Relaxed structures: BiAlF6

One point defect at a time was put into BiAlF6: Al vacancy; Bi vacancy; Kr interstitial. The perfect cell has 32 atoms. Its lattice was held, and the atoms relaxed.

BiAlF6 (R-3), relaxed in r2SCAN:
{"group": "R-3", "cell": {"a": 5.195, "c": 14.192}, "sites": [["Al", "3b", 0, 0, 0.5], ["Bi", "3a", 0, 0, 0], ["F", "18f", 0.004, 0.7184, 0.5739]]}

BiAlF6 (R-3), relaxed in PBEsol:
{"group": "R-3", "cell": {"a": 5.359, "c": 14.116}, "sites": [["Al", "3b", 0, 0, 0.5], ["Bi", "3a", 0, 0, 0], ["F", "18f", 0.028, 0.2897, 0.5743]]}

BiAlF6 (R-3), relaxed in r2SCAN+D3(BJ)-ATM:
{"group": "R-3", "cell": {"a": 5.13, "c": 14.192}, "sites": [["Al", "3b", 0, 0, 0.5], ["Bi", "3a", 0, 0, 0], ["F", "18f", 0.005, 0.2892, 0.4261]]}

A neutral Al vacancy in BiAlF6 (R-3), 32-atom cell, spin-polarized, relaxed in r2SCAN:
{"group": "R-3", "cell": {"a": 10.391, "c": 14.192}, "sites": [["Al", "9d", 0, 0.5, 0.5], ["Bi", "3a", 0, 0, 0], ["Bi", "9e", 0, 0.5, 0], ["F", "18f", 0.0053, 0.8408, 0.4126], ["F", "18f", 0.0083, 0.3616, 0.4257], ["F", "18f", 0.0187, 0.8254, 0.7602], ["F", "18f", 0.03, 0.1901, 0.9069]]}

A neutral Al vacancy in BiAlF6 (R-3), 32-atom cell, spin-polarized, relaxed in PBEsol:
{"group": "R-3", "cell": {"a": 10.717, "c": 14.116}, "sites": [["Al", "9d", 0, 0.5, 0.5], ["Bi", "3a", 0, 0, 0], ["Bi", "9e", 0, 0.5, 0], ["F", "18f", 0.0171, 0.8511, 0.4139], ["F", "18f", 0.0175, 0.3142, 0.7598], ["F", "18f", 0.0188, 0.816, 0.7588], ["F", "18f", 0.0404, 0.1888, 0.9078]]}

A neutral Al vacancy in BiAlF6 (R-3), 32-atom cell, spin-polarized, relaxed in r2SCAN+D3(BJ)-ATM:
{"group": "R-3", "cell": {"a": 10.26, "c": 14.192}, "sites": [["Al", "9d", 0, 0.5, 0.5], ["Bi", "3a", 0, 0, 0], ["Bi", "9e", 0, 0.5, 0], ["F", "18f", 0.0018, 0.8382, 0.4126], ["F", "18f", 0.0039, 0.358, 0.4252], ["F", "18f", 0.0187, 0.8293, 0.7605], ["F", "18f", 0.0259, 0.1904, 0.9066]]}

A neutral Al vacancy in BiAlF6 (R-3), 32-atom cell, spin-polarized, relaxed in HSE06:
{"group": "R-3", "cell": {"a": 11.06, "c": 14.091}, "sites": [["Al", "9d", 0, 0.5, 0.5], ["Bi", "3a", 0, 0, 0], ["Bi", "9e", 0, 0.5, 0], ["F", "18f", 0.0148, 0.2974, 0.7613], ["F", "18f", 0.0193, 0.8006, 0.7572], ["F", "18f", 0.0311, 0.8633, 0.4136], ["F", "18f", 0.057, 0.1879, 0.9079]]}

A neutral Bi vacancy in BiAlF6 (R-3), 32-atom cell, spin-polarized, relaxed in r2SCAN:
{"group": "R-3", "cell": {"a": 10.391, "c": 14.192}, "sites": [["Al", "3b", 0, 0, 0.5], ["Al", "9d", 0, 0.5, 0.5], ["Bi", "9e", 0, 0.5, 0], ["F", "18f", 0.0032, 0.3649, 0.4113], ["F", "18f", 0.0098, 0.8242, 0.7602], ["F", "18f", 0.012, 0.8648, 0.4265], ["F", "18f", 0.0228, 0.1975, 0.8954]]}

A neutral Bi vacancy in BiAlF6 (R-3), 32-atom cell, spin-polarized, relaxed in PBEsol:
{"group": "R-3", "cell": {"a": 10.717, "c": 14.116}, "sites": [["Al", "3b", 0, 0, 0.5], ["Al", "9d", 0, 0.5, 0.5], ["Bi", "9e", 0, 0.5, 0], ["F", "18f", 0.0076, 0.8128, 0.7628], ["F", "18f", 0.0129, 0.3755, 0.4105], ["F", "18f", 0.0218, 0.874, 0.4261], ["F", "18f", 0.0327, 0.1953, 0.8971]]}

A neutral Bi vacancy in BiAlF6 (R-3), 32-atom cell, spin-polarized, relaxed in r2SCAN+D3(BJ)-ATM:
{"group": "R-3", "cell": {"a": 10.26, "c": 14.192}, "sites": [["Al", "3b", 0, 0, 0.5], ["Al", "9d", 0, 0.5, 0.5], ["Bi", "9e", 0, 0.5, 0], ["F", "18f", 0.0007, 0.6392, 0.5881], ["F", "18f", 0.0076, 0.8608, 0.4265], ["F", "18f", 0.011, 0.8288, 0.7593], ["F", "18f", 0.0193, 0.198, 0.8954]]}

A neutral Bi vacancy in BiAlF6 (R-3), 32-atom cell, spin-polarized, relaxed in HSE06:
{"group": "R-3", "cell": {"a": 11.06, "c": 14.091}, "sites": [["Al", "3b", 0, 0, 0.5], ["Al", "9d", 0, 0.5, 0.5], ["Bi", "9e", 0, 0.5, 0], ["F", "18f", 0.0031, 0.2047, 0.2372], ["F", "18f", 0.0249, 0.3038, 0.7367], ["F", "18f", 0.0435, 0.2023, 0.8953], ["F", "18f", 0.0492, 0.8977, 0.4262]]}

A neutral Kr interstitial in BiAlF6 (R-3), 32-atom cell, relaxed in r2SCAN:
{"group": "R3", "cell": {"a": 10.391, "c": 14.192}, "sites": [["Al", "3a", 0, 0, 0.4907], ["Al", "9b", 0.1352, 0.7786, 0.8358], ["Bi", "3a", 0, 0, 0.0028], ["Bi", "9b", 0.0214, 0.4705, 0.0028], ["F", "9b", 0.016, 0.6432, 0.922], ["F", "9b", 0.0269, 0.8428, 0.0982], ["F", "9b", 0.0752, 0.2107, 0.9069], ["F", "9b", 0.0902, 0.3406, 0.7496], ["F", "9b", 0.1025, 0.6988, 0.4442], ["F", "9b", 0.1383, 0.1329, 0.408], ["F", "9b", 0.1531, 0.0072, 0.5546], ["F", "9b", 0.1766, 0.0384, 0.235], ["Kr", "3a", 0, 0, 0.7302]]}

A neutral Kr interstitial in BiAlF6 (R-3), 32-atom cell, relaxed in PBEsol:
{"group": "R3", "cell": {"a": 10.717, "c": 14.116}, "sites": [["Al", "3a", 0, 0, 0.4913], ["Al", "9b", 0.1588, 0.7965, 0.8347], ["Bi", "3a", 0, 0, 0.9928], ["Bi", "9b", 0.0051, 0.4776, 0.0018], ["F", "9b", 0, 0.8478, 0.0973], ["F", "9b", 0.0058, 0.7531, 0.761], ["F", "9b", 0.0109, 0.711, 0.2462], ["F", "9b", 0.018, 0.874, 0.4141], ["F", "9b", 0.0629, 0.3436, 0.7569], ["F", "9b", 0.0724, 0.2117, 0.9057], ["F", "9b", 0.1502, 0.0184, 0.5605], ["F", "9b", 0.1771, 0.4836, 0.9107], ["Kr", "3a", 0, 0, 0.7439]]}

A neutral Kr interstitial in BiAlF6 (R-3), 32-atom cell, relaxed in r2SCAN+D3(BJ)-ATM:
{"group": "R3", "cell": {"a": 10.26, "c": 14.192}, "sites": [["Al", "3a", 0, 0, 0.4902], ["Al", "9b", 0.1227, 0.7718, 0.8363], ["Bi", "3a", 0, 0, 0.0089], ["Bi", "9b", 0.0282, 0.4669, 0.0034], ["F", "9b", 0.0089, 0.637, 0.926], ["F", "9b", 0.0368, 0.8369, 0.0983], ["F", "9b", 0.077, 0.2068, 0.9087], ["F", "9b", 0.0993, 0.3345, 0.7468], ["F", "9b", 0.1158, 0.7175, 0.4516], ["F", "9b", 0.1433, 0.1279, 0.4047], ["F", "9b", 0.1547, 0.0029, 0.5514], ["F", "9b", 0.1776, 0.0439, 0.2301], ["Kr", "3a", 0, 0, 0.7235]]}
